Relaxed structures: K4IrO4

In K4IrO4, one O atom in 16 was replaced by N, F or Cl. All runs used one cell of 36 atoms, in which the atoms and the lattice relaxed.

K4IrO4 (C2/m), spin-polarized, relaxed in HSE06:
{"group": "C2/m", "cell": {"a": 9.231, "b": 6.337, "c": 6.217, "beta": 106.65}, "sites": [["Ir", "2a", 0, 0, 0], ["K", "4i", 0.1212, 0.5, 0.8655], ["K", "4i", 0.1947, 0, 0.5822], ["O", "8j", 0.1099, 0.2116, 0.1972]]}

K4IrO4 (C2/m), spin-polarized, relaxed in PBEsol:
{"group": "C2/m", "cell": {"a": 9.123, "b": 6.279, "c": 6.134, "beta": 106.11}, "sites": [["Ir", "2a", 0, 0, 0], ["K", "4i", 0.1218, 0.5, 0.8645], ["K", "4i", 0.1926, 0, 0.5839], ["O", "8j", 0.1117, 0.2145, 0.1991]]}

K4IrO4 (C2/m), spin-polarized, relaxed in r2SCAN:
{"group": "C2/m", "cell": {"a": 9.134, "b": 6.314, "c": 6.132, "beta": 105.6}, "sites": [["Ir", "2a", 0, 0, 0], ["K", "4i", 0.1216, 0.5, 0.8616], ["K", "4i", 0.1919, 0, 0.586], ["O", "8j", 0.1104, 0.2137, 0.1991]]}

N substituting for O in K4IrO4 (C2/m), 1 in 16, spin-polarized, relaxed in PBEsol:
36
Lattice="-1.7782 6.2739 5.8828 -1.5913 -6.2776 5.9401 9.1472 -0.1364 -0.062" pbc="T T T"
Ir 9.104 -0.153 -0.031
K 3.125 0.036 0.659
K 6.667 -0.092 2.41
K 5.287 3.002 3.398
K 5.41 -3.372 3.463
K 0.808 -0.024 3.464
O 6.843 -1.506 4.624
O 6.801 1.195 4.641
O 2.086 4.45 4.626
O 2.299 -4.525 4.666
O 6.687 4.775 4.664
O 6.805 -5.089 4.75
O 2.199 -1.836 4.785
O 2.305 1.825 4.769
K -0.298 -3.161 5.112
K 4.265 -0.091 5.097
K -0.343 3.175 5.086
Ir 2.94 -3.206 5.892
Ir -1.637 -0.018 5.864
Ir 2.865 3.168 5.962
K 6.135 2.903 6.614
K 6.174 -3.262 6.684
K 1.608 -0.011 6.737
O 3.662 -4.584 7.012
O -0.936 -1.362 7.026
O -0.964 1.328 7.04
O 3.694 1.683 7.026
O -0.972 -4.937 7.147
O 3.598 -1.888 7.101
O -1.098 4.922 7.074
N 3.042 4.344 7.199
K 5.02 -0.105 8.323
K 0.393 3.166 8.342
K 0.484 -3.129 8.374
K -0.879 -0.058 9.296
K 2.504 -0.083 10.892

N substituting for O in K4IrO4 (C2/m), 1 in 16, spin-polarized, relaxed in r2SCAN:
36
Lattice="-1.747 6.3093 5.8918 -1.5763 -6.3198 5.9526 9.158 -0.1251 -0.0233" pbc="T T T"
Ir 9.117 -0.141 0.004
K 3.129 0.045 0.677
K 6.694 -0.087 2.436
K 5.308 3.026 3.44
K 5.42 -3.391 3.511
K 0.823 -0.016 3.487
O 2.13 4.48 4.645
O 2.324 -4.541 4.694
O 6.867 -1.5 4.672
O 6.847 1.205 4.684
O 6.729 4.818 4.709
O 6.844 -5.117 4.79
O 2.229 -1.85 4.808
O 2.321 1.85 4.807
K -0.278 -3.181 5.116
K 4.29 -0.084 5.12
K -0.307 3.187 5.091
Ir 2.963 -3.22 5.923
Ir -1.617 -0.023 5.878
Ir 2.902 3.194 5.995
K 6.202 -3.277 6.741
K 6.173 2.931 6.667
K 1.631 -0.008 6.774
O 3.678 -4.606 7.049
O -0.928 -1.37 7.047
O 3.623 -1.905 7.136
O -0.942 1.325 7.054
O 3.723 1.695 7.063
O -1.076 4.955 7.09
O -0.951 -4.977 7.159
N 3.08 4.363 7.225
K 0.522 -3.154 8.395
K 5.072 -0.108 8.359
K 0.433 3.182 8.361
K -0.85 -0.058 9.331
K 2.56 -0.079 10.92

F substituting for O in K4IrO4 (C2/m), 1 in 16, spin-polarized, relaxed in HSE06:
36
Lattice="-1.6043 6.3212 5.9751 -1.7861 -6.3468 5.9508 9.214 0.133 -0.0589" pbc="T T T"
K 3.258 0.017 0.792
K 6.805 0.206 2.477
K 5.329 -2.999 3.473
K 0.839 -0.015 3.46
K 5.392 3.32 3.459
O 6.76 -4.861 4.721
O 2.368 -1.802 4.66
O 6.838 -1.207 4.719
O 2.136 1.804 4.745
O 2.474 4.562 4.712
O 6.887 5.123 4.744
O 2.117 -4.47 4.804
O 6.843 1.476 4.758
K -0.399 -3.197 5.127
K 4.253 0.115 5.101
K -0.317 3.121 5.157
Ir 2.877 -3.127 5.921
Ir 7.506 0.118 5.914
Ir 2.91 3.142 5.873
K 6.142 -3.03 6.726
K 1.558 0.02 6.727
K 6.183 3.29 6.715
O 3.622 -1.782 7.045
O -1.087 -5.023 7.107
O -1.042 -1.369 7.128
O -0.968 4.965 7.135
O 3.417 -4.462 7.165
O -1.051 1.312 7.164
O 3.477 1.928 7.202
F 3.821 4.709 7.196
K 0.391 -3.219 8.42
K 5.005 0.109 8.395
K 0.472 3.099 8.406
K -0.877 -0.028 9.434
K 2.587 0.107 11.07
Ir 5.816 0.103 11.858

F substituting for O in K4IrO4 (C2/m), 1 in 16, spin-polarized, relaxed in r2SCAN:
36
Lattice="-1.5573 6.3015 5.9301 -1.7144 -6.3175 5.901 9.1213 0.1157 0.007" pbc="T T T"
K 3.227 -0.001 0.824
K 6.774 0.189 2.497
K 5.286 -2.995 3.491
K 0.835 -0.014 3.455
K 5.338 3.295 3.489
O 2.353 -1.787 4.649
O 6.729 -4.841 4.731
O 6.796 -1.228 4.732
O 2.149 1.779 4.721
O 2.454 4.55 4.699
O 2.14 -4.474 4.78
O 6.796 1.472 4.772
O 6.84 5.077 4.76
K -0.34 -3.175 5.084
K 4.255 0.108 5.099
K -0.274 3.119 5.118
Ir 2.895 -3.118 5.908
Ir 7.473 0.107 5.931
Ir 2.916 3.127 5.859
K 6.124 -3.032 6.734
K 1.58 0.016 6.708
K 6.149 3.269 6.729
O 3.637 -1.761 7.042
O -1.009 -4.983 7.063
O -0.969 -1.369 7.084
O -0.985 1.329 7.119
O -0.906 4.938 7.093
O 3.466 -4.461 7.15
O 3.509 1.905 7.185
F 3.823 4.701 7.188
K 0.54 3.089 8.35
K 0.47 -3.201 8.36
K 5.032 0.1 8.371
K -0.819 -0.021 9.384
K 2.647 0.098 11.022
Ir 5.845 0.097 11.828

Cl substituting for O in K4IrO4 (C2/m), 1 in 16, spin-polarized, relaxed in HSE06:
36
Lattice="-1.8354 6.423 6.0054 -1.5504 -6.3766 6.0331 9.2907 -0.2048 -0.0352" pbc="T T T"
K 3.083 0.25 0.729
Cl 4.989 -1.713 1.657
K 7.098 0.096 2.584
K 0.961 -0.085 3.485
K 5.296 2.97 3.473
K 5.543 -3.596 3.701
O 2.545 1.652 4.502
O 2.522 -4.628 4.749
O 7.033 -5.276 4.804
O 7.042 -1.511 4.79
O 2.092 4.383 4.827
O 6.808 4.846 4.757
O 2.203 -1.972 4.905
O 6.883 1.18 4.882
K 4.373 -0.184 5.073
K -0.288 -3.159 5.2
K -0.442 3.244 5.26
Ir 2.833 2.975 5.859
Ir 3.049 -3.277 5.997
Ir -1.672 0.036 6.045
Ir 7.41 6.186 5.956
K 1.645 -0.059 6.747
K 6.342 -3.31 6.835
K 6.137 2.98 6.773
O 3.901 -4.596 7.075
O 3.618 1.771 7.095
O -1.034 -5.045 7.238
O 3.587 -1.94 7.229
O -0.939 -1.305 7.186
O -1.178 5.074 7.168
O -1.107 1.376 7.269
K 0.46 -3.17 8.517
K 5.061 -0.149 8.469
K 0.389 3.218 8.501
K -0.83 -0.024 9.492
K 2.568 -0.115 11.212

Cl substituting for O in K4IrO4 (C2/m), 1 in 16, spin-polarized, relaxed in r2SCAN:
36
Lattice="-1.7137 6.3785 5.9209 -1.5073 -6.378 5.9786 9.1722 -0.1493 0.0596" pbc="T T T"
K 3.06 0.232 0.772
Cl 5.04 -1.65 1.688
K 7.079 0.195 2.607
K 0.928 -0.125 3.492
K 5.271 3.015 3.511
K 5.478 -3.535 3.746
O 2.447 1.638 4.532
O 2.466 -4.617 4.75
O 6.829 4.844 4.741
O 6.973 -5.217 4.841
O 6.993 -1.481 4.793
O 2.169 4.405 4.789
O 2.239 -1.939 4.867
O 6.82 1.228 4.917
K -0.224 -3.194 5.137
K 4.365 -0.165 5.051
K -0.337 3.173 5.172
Ir 2.867 2.979 5.846
Ir 3.044 -3.261 5.988
Ir -1.597 0.01 5.972
Ir 7.426 6.188 5.961
K 1.66 -0.059 6.733
K 6.29 -3.258 6.847
K 6.138 3.022 6.802
O 3.872 -4.596 7.086
O -0.864 -1.348 7.111
O 3.625 1.754 7.095
O -1.035 5.008 7.079
O -1.001 -5.052 7.207
O 3.635 -1.912 7.205
O -1.013 1.352 7.205
K 0.528 -3.198 8.437
K 5.12 -0.122 8.42
K 0.527 3.18 8.398
K -0.765 -0.06 9.428
K 2.678 -0.112 11.09
